Relaxed structures: WRh2

Films of WRh2 with (001) faces were cut to different thicknesses. Each has the bulk's composition, and bare surfaces. The in-plane lattice was held at the bulk's, and all atoms relaxed.

WRh2 (I41/amd), relaxed in PBEsol:
{"group": "I4_1/amd", "origin": 2, "cell": {"a": 3.844, "c": 22.92}, "sites": [["Rh", "8e", 0, 0.25, 0.1235], ["Rh", "8e", 0, 0.25, 0.7916], ["W", "8e", 0, 0.25, 0.2921]]}

WRh2 (I41/amd), relaxed in r2SCAN+SOC:
{"group": "I4_1/amd", "origin": 2, "cell": {"a": 3.863, "c": 23.005}, "sites": [["Rh", "8e", 0, 0.25, 0.1267], ["Rh", "8e", 0, 0.25, 0.2916], ["W", "8e", 0, 0.25, 0.7919]]}

The (001) surface of WRh2 (I41/amd), 5.7 Å film, relaxed in r2SCAN:
6
Lattice="3.8623 0 0 0 3.8623 0 0 0 16.8245" pbc="T T F"
Rh 1.931 0 6.526
W 0 1.931 6.568
Rh 0 0 8.412
Rh 1.931 1.931 8.412
Rh 1.931 0 10.298
W 0 1.931 10.256

The (001) surface of WRh2 (I41/amd), 5.7 Å film, relaxed in PBEsol:
6
Lattice="3.8435 0 0 0 3.8435 0 0 0 16.8245" pbc="T T F"
Rh 1.922 0 6.538
W 0 1.922 6.565
Rh 0 0 8.412
Rh 1.922 1.922 8.412
Rh 1.922 0 10.286
W 0 1.922 10.26

The (001) surface of WRh2 (I41/amd), 5.7 Å film, relaxed in r2SCAN+SOC:
6
Lattice="3.8626 0 0 0 3.8626 0 0 0 16.8245" pbc="T T F"
Rh 1.931 0 6.525
W 0 1.931 6.569
Rh 0 0 8.412
Rh 1.931 1.931 8.412
Rh 1.931 0 10.299
W 0 1.931 10.255

The (001) surface of WRh2 (I41/amd), 11.5 Å film, relaxed in r2SCAN:
12
Lattice="3.8623 0 0 0 3.8623 0 0 0 22.5545" pbc="T T F"
Rh 1.931 0 6.5
W 0 1.931 6.625
Rh 1.931 1.931 8.311
Rh 0 0 8.362
Rh 1.931 0 10.335
W 0 1.931 10.362
Rh 0 0 12.22
W 1.931 1.931 12.192
Rh 1.931 0 14.192
Rh 0 1.931 14.243
W 1.931 1.931 15.93
Rh 0 0 16.055

The (001) surface of WRh2 (I41/amd), 11.5 Å film, relaxed in PBEsol:
12
Lattice="3.8435 0 0 0 3.8435 0 0 0 22.5545" pbc="T T F"
Rh 1.922 0 6.524
W 0 1.922 6.635
Rh 1.922 1.922 8.331
Rh 0 0 8.375
Rh 1.922 0 10.34
W 0 1.922 10.355
Rh 0 0 12.215
W 1.922 1.922 12.2
Rh 1.922 0 14.18
Rh 0 1.922 14.223
W 1.922 1.922 15.92
Rh 0 0 16.03

The (001) surface of WRh2 (I41/amd), 11.5 Å film, relaxed in r2SCAN+SOC:
12
Lattice="3.8626 0 0 0 3.8626 0 0 0 22.5545" pbc="T T F"
Rh 1.931 0 6.5
W 0 1.931 6.621
Rh 1.931 1.931 8.315
Rh 0 0 8.363
Rh 1.931 0 10.335
W 0 1.931 10.357
Rh 0 0 12.219
W 1.931 1.931 12.197
Rh 1.931 0 14.191
Rh 0 1.931 14.24
W 1.931 1.931 15.933
Rh 0 0 16.054

The (001) surface of WRh2 (I41/amd), 17.2 Å film, relaxed in r2SCAN:
18
Lattice="3.8623 0 0 0 3.8623 0 0 0 28.2844" pbc="T T F"
Rh 1.931 0 6.489
W 0 1.931 6.613
Rh 0 0 8.348
Rh 1.931 1.931 8.311
Rh 1.931 0 10.31
W 0 1.931 10.354
Rh 0 0 12.212
W 1.931 1.931 12.23
Rh 1.931 0 14.097
Rh 0 1.931 14.188
Rh 0 0 16.073
W 1.931 1.931 16.055
W 1.931 0 17.931
Rh 0 1.931 17.974
Rh 0 0 19.936
Rh 1.931 1.931 19.973
W 1.931 0 21.671
Rh 0 1.931 21.795

The (001) surface of WRh2 (I41/amd), 17.2 Å film, relaxed in PBEsol:
18
Lattice="3.8435 0 0 0 3.8435 0 0 0 28.2844" pbc="T T F"
Rh 1.922 0 6.524
W 0 1.922 6.635
Rh 1.922 1.922 8.342
Rh 0 0 8.372
Rh 1.922 0 10.326
W 0 1.922 10.357
Rh 0 0 12.219
W 1.922 1.922 12.243
Rh 1.922 0 14.104
Rh 0 1.922 14.181
W 1.922 1.922 16.041
Rh 0 0 16.065
W 1.922 0 17.927
Rh 0 1.922 17.958
Rh 0 0 19.912
Rh 1.922 1.922 19.943
W 1.922 0 21.65
Rh 0 1.922 21.76

The (001) surface of WRh2 (I41/amd), 17.2 Å film, relaxed in r2SCAN+SOC:
18
Lattice="3.8626 0 0 0 3.8626 0 0 0 28.2844" pbc="T T F"
Rh 1.931 0 6.489
W 0 1.931 6.609
Rh 0 0 8.35
Rh 1.931 1.931 8.314
Rh 1.931 0 10.312
W 0 1.931 10.348
Rh 0 0 12.212
W 1.931 1.931 12.231
Rh 1.931 0 14.098
Rh 0 1.931 14.186
Rh 0 0 16.072
W 1.931 1.931 16.053
W 1.931 0 17.937
Rh 0 1.931 17.973
Rh 0 0 19.935
Rh 1.931 1.931 19.971
W 1.931 0 21.675
Rh 0 1.931 21.795

The (001) surface of WRh2 (I41/amd), 22.9 Å film, relaxed in r2SCAN:
24
Lattice="3.8623 0 0 0 3.8623 0 0 0 34.0144" pbc="T T F"
Rh 1.931 0 6.482
W 0 1.931 6.603
Rh 0 0 8.34
Rh 1.931 1.931 8.303
Rh 1.931 0 10.301
W 0 1.931 10.343
Rh 0 0 12.201
W 1.931 1.931 12.22
Rh 1.931 0 14.092
Rh 0 1.931 14.178
W 1.931 1.931 16.045
Rh 0 0 16.051
W 1.931 0 17.969
Rh 0 1.931 17.964
Rh 0 0 19.836
Rh 1.931 1.931 19.922
W 1.931 0 21.795
Rh 0 1.931 21.813
W 0 0 23.671
Rh 1.931 1.931 23.713
Rh 1.931 0 25.711
Rh 0 1.931 25.675
W 0 0 27.412
Rh 1.931 1.931 27.532

The (001) surface of WRh2 (I41/amd), 22.9 Å film, relaxed in PBEsol:
24
Lattice="3.8435 0 0 0 3.8435 0 0 0 34.0144" pbc="T T F"
Rh 1.922 0 6.527
W 0 1.922 6.635
Rh 1.922 1.922 8.344
Rh 0 0 8.374
Rh 1.922 0 10.328
W 0 1.922 10.357
Rh 0 0 12.218
W 1.922 1.922 12.244
Rh 1.922 0 14.11
Rh 0 1.922 14.181
W 1.922 1.922 16.042
Rh 0 0 16.055
W 1.922 0 17.973
Rh 0 1.922 17.96
Rh 0 0 19.833
Rh 1.922 1.922 19.905
W 1.922 0 21.77
Rh 0 1.922 21.796
W 0 0 23.658
Rh 1.922 1.922 23.686
Rh 0 1.922 25.64
Rh 1.922 0 25.67
W 0 0 27.379
Rh 1.922 1.922 27.487

The (001) surface of WRh2 (I41/amd), 22.9 Å film, relaxed in r2SCAN+SOC:
24
Lattice="3.8626 0 0 0 3.8626 0 0 0 34.0144" pbc="T T F"
Rh 1.931 0 6.481
W 0 1.931 6.599
Rh 0 0 8.341
Rh 1.931 1.931 8.304
Rh 1.931 0 10.303
W 0 1.931 10.336
Rh 0 0 12.202
W 1.931 1.931 12.221
Rh 1.931 0 14.093
Rh 0 1.931 14.177
W 1.931 1.931 16.043
Rh 0 0 16.051
W 1.931 0 17.971
Rh 0 1.931 17.963
Rh 0 0 19.838
Rh 1.931 1.931 19.921
W 1.931 0 21.793
Rh 0 1.931 21.812
W 0 0 23.678
Rh 1.931 1.931 23.711
Rh 1.931 0 25.71
Rh 0 1.931 25.673
W 0 0 27.416
Rh 1.931 1.931 27.534
